Relaxed structures: Ba3Hf2O7

In Ba3Hf2O7, one Hf atom in 4 was replaced by Sc, V or Lu. All runs used one cell of 24 atoms, in which the atoms and the lattice relaxed.

Ba3Hf2O7 (I4/mmm), relaxed in MS-PBEl (VASP):
{"group": "I4/mmm", "cell": {"a": 4.183, "c": 21.861}, "sites": [["Ba", "2a", 0, 0, 0], ["Ba", "4e", 0, 0, 0.1859], ["Hf", "4e", 0, 0, 0.4032], ["O", "2b", 0, 0, 0.5], ["O", "4e", 0, 0, 0.3083], ["O", "8g", 0, 0.5, 0.0959]]}

Sc substituting for Hf in Ba3Hf2O7 (I4/mmm), 1 in 4, spin-polarized, relaxed in r2SCAN (VASP):
24
Lattice="-4.167 4.167 0 4.1665 4.1665 0 2.0833 2.0833 -10.8916" pbc="T T T"
O 0 4.167 -10.884
O 4.167 4.167 -10.857
Hf 0 4.167 -8.782
O 2.081 4.167 -8.798
Hf 4.167 4.167 -8.792
O 0 6.248 -8.798
O 4.166 6.252 -8.798
O 2.085 8.333 -8.798
Ba 2.083 2.083 -6.839
Ba 2.083 6.25 -6.835
O 0 4.167 -6.716
O 4.167 4.167 -6.708
O 2.083 2.083 -4.228
O 2.083 6.25 -4.187
Ba 0 4.167 -4.018
Ba 4.166 4.166 -4.019
O -0.02 2.082 -2.086
Sc 2.083 2.083 -2.097
O -2.085 4.147 -2.086
O 2.085 4.186 -2.086
O 0.019 6.252 -2.086
Hf 2.083 6.25 -2.112
Ba 0 4.167 -0.042
Ba 4.167 4.167 -0.046

Sc substituting for Hf in Ba3Hf2O7 (I4/mmm), 1 in 4, spin-polarized, relaxed in PBEsol (VASP):
24
Lattice="-4.1449 4.1449 0 4.1457 4.1457 0 2.0728 2.0728 -10.7805" pbc="T T T"
O 0 4.145 -10.773
O 4.146 4.146 -10.755
Hf 0 4.145 -8.684
O 2.071 4.146 -8.701
Hf 4.146 4.146 -8.697
O 0.001 6.216 -8.701
O 4.145 6.22 -8.701
O 2.075 8.29 -8.701
Ba 2.073 2.073 -6.762
Ba 2.073 6.218 -6.77
O 0 4.145 -6.619
O 4.146 4.146 -6.617
O 2.073 2.073 -4.203
O 2.073 6.218 -4.168
Ba 0 4.145 -3.975
Ba 4.146 4.146 -3.978
O -0.014 2.072 -2.07
Sc 2.073 2.073 -2.093
O -2.073 4.131 -2.07
O 2.073 4.16 -2.07
O 0.015 6.218 -2.07
Hf 2.073 6.218 -2.097
Ba 0 4.145 -0.046
Ba 4.146 4.146 -0.046

V substituting for Hf in Ba3Hf2O7 (I4/mmm), 1 in 4, spin-polarized, relaxed in r2SCAN (VASP):
24
Lattice="-4.1294 4.1294 0 4.1295 4.1295 0 2.0647 2.0647 -10.7638" pbc="T T T"
Hf 0 4.129 -8.696
O 2.069 4.122 -8.719
Hf 4.129 4.129 -8.707
O -0.008 6.199 -8.719
O 4.137 6.189 -8.719
O 2.06 8.266 -8.719
Ba 2.065 2.065 -6.752
Ba 2.065 6.194 -6.752
O 0 4.129 -6.616
O 4.129 4.129 -6.647
O 2.065 6.194 -4.141
O 2.065 2.065 -3.919
Ba 0 4.129 -3.922
Ba 4.129 4.129 -3.924
O 0.031 2.064 -2.057
V 2.065 2.065 -2.074
O 2.065 4.098 -2.057
O -2.065 4.16 -2.057
O -0.031 6.195 -2.057
Hf 2.065 6.194 -2.08
O 2.065 2.065 -0.137
Ba 0 4.129 -0.081
Ba 4.129 4.129 -0.08
O 2.065 6.194 -0.006

V substituting for Hf in Ba3Hf2O7 (I4/mmm), 1 in 4, spin-polarized, relaxed in PBEsol (VASP):
24
Lattice="-4.1089 4.1089 0 4.1091 4.1091 0 2.0546 2.0546 -10.6678" pbc="T T T"
Hf 0 4.109 -8.607
O 2.059 4.101 -8.637
Hf 4.109 4.109 -8.626
O -0.008 6.168 -8.637
O 4.118 6.159 -8.637
O 2.051 8.226 -8.637
Ba 2.055 2.055 -6.694
Ba 2.055 6.164 -6.696
O 4.109 4.109 -6.566
O 0 4.109 -6.532
O 2.055 6.164 -4.126
O 2.055 2.055 -3.902
Ba 0 4.109 -3.881
Ba 4.109 4.109 -3.885
V 2.055 2.055 -2.065
Hf 2.055 6.164 -2.07
O 0.036 2.054 -2.042
O -2.055 4.145 -2.042
O 2.055 4.073 -2.042
O -0.036 6.164 -2.042
O 2.055 2.055 -0.135
Ba 0 4.109 -0.085
Ba 4.109 4.109 -0.083
O 2.055 6.164 -0.007

V substituting for Hf in Ba3Hf2O7 (I4/mmm), 1 in 4, spin-polarized, relaxed in MS-PBEl (VASP):
24
Lattice="-4.1528 4.1528 0 4.1537 4.1537 0 2.0768 2.0768 -10.8122" pbc="T T T"
O 2.083 4.146 -8.755
O -0.007 6.236 -8.755
O 4.162 6.224 -8.755
O 2.072 8.314 -8.755
Hf 0 4.153 -8.732
Hf 4.154 4.154 -8.731
Ba 2.077 2.077 -6.797
Ba 2.077 6.23 -6.781
O 0 4.153 -6.65
O 4.154 4.154 -6.68
O 2.077 6.23 -4.159
O 2.077 2.077 -3.943
Ba 0 4.153 -3.931
Ba 4.154 4.154 -3.928
O 0.027 2.076 -2.07
V 2.077 2.077 -2.082
O 2.078 4.126 -2.07
O -2.077 4.18 -2.07
O -0.026 6.231 -2.07
Hf 2.077 6.23 -2.093
O 2.077 2.077 -0.146
Ba 0 4.153 -0.084
Ba 4.154 4.154 -0.083
O 2.077 6.23 -0.005

Lu substituting for Hf in Ba3Hf2O7 (I4/mmm), 1 in 4, spin-polarized, relaxed in r2SCAN (VASP):
24
Lattice="-4.2013 4.2013 0 4.2012 4.2012 0 2.1006 2.1006 -10.8905" pbc="T T T"
O 0 4.201 -10.872
O 4.201 4.201 -10.823
Hf 0 4.201 -8.779
O 2.101 4.201 -8.787
Hf 4.201 4.201 -8.763
O 0 6.302 -8.787
O 4.202 6.302 -8.787
O 2.101 8.403 -8.787
Ba 2.101 2.101 -6.858
Ba 2.101 6.302 -6.838
O 0 4.201 -6.714
O 4.201 4.201 -6.702
O 2.101 2.101 -4.303
O 2.101 6.302 -4.199
Ba 0 4.201 -4.035
Ba 4.201 4.201 -4.025
O -0.052 2.1 -2.1
Lu 2.101 2.101 -2.096
O -2.102 4.149 -2.1
O 2.101 4.253 -2.1
O 0.052 6.303 -2.1
Hf 2.101 6.302 -2.106
Ba 0 4.201 -0.013
Ba 4.201 4.201 -0.012

Lu substituting for Hf in Ba3Hf2O7 (I4/mmm), 1 in 4, spin-polarized, relaxed in PBEsol (VASP):
24
Lattice="-4.1772 4.1772 0 4.1777 4.1777 0 2.0888 2.0888 -10.8094" pbc="T T T"
O 0 4.177 -10.793
O 4.178 4.178 -10.745
Hf 0 4.177 -8.705
O 2.088 4.179 -8.718
Hf 4.178 4.178 -8.692
O 0.002 6.266 -8.718
O 4.177 6.267 -8.718
O 2.09 8.354 -8.718
Ba 2.089 2.089 -6.805
Ba 2.089 6.266 -6.788
O 0 4.177 -6.643
O 4.178 4.178 -6.63
O 2.089 2.089 -4.286
O 2.089 6.266 -4.185
Ba 0 4.177 -4.011
Ba 4.178 4.178 -4.005
O -0.048 2.088 -2.085
Lu 2.089 2.089 -2.1
O -2.089 4.13 -2.085
O 2.09 4.225 -2.085
O 0.048 6.267 -2.085
Hf 2.089 6.266 -2.097
Ba 0 4.177 -0.007
Ba 4.178 4.178 -0.007

Lu substituting for Hf in Ba3Hf2O7 (I4/mmm), 1 in 4, spin-polarized, relaxed in MS-PBEl (VASP):
24
Lattice="-4.2277 4.2277 0 4.2277 4.2277 0 2.1138 2.1138 -10.9389" pbc="T T T"
O 0 4.228 -10.921
O 4.228 4.228 -10.866
Hf 0 4.228 -8.814
O 2.114 4.227 -8.824
Hf 4.228 4.228 -8.793
O -0.001 6.342 -8.824
O 4.228 6.341 -8.824
O 2.114 8.456 -8.824
Ba 2.114 2.114 -6.892
Ba 2.114 6.342 -6.873
O 0 4.228 -6.75
O 4.228 4.228 -6.735
O 2.114 2.114 -4.327
O 2.114 6.342 -4.221
Ba 0 4.228 -4.047
Ba 4.228 4.228 -4.034
O -0.054 2.113 -2.118
Lu 2.114 2.114 -2.089
O -2.115 4.174 -2.118
O 2.115 4.281 -2.118
O 0.054 6.343 -2.118
Hf 2.114 6.342 -2.123
Ba 0 4.228 -0.009
Ba 4.228 4.228 -0.007
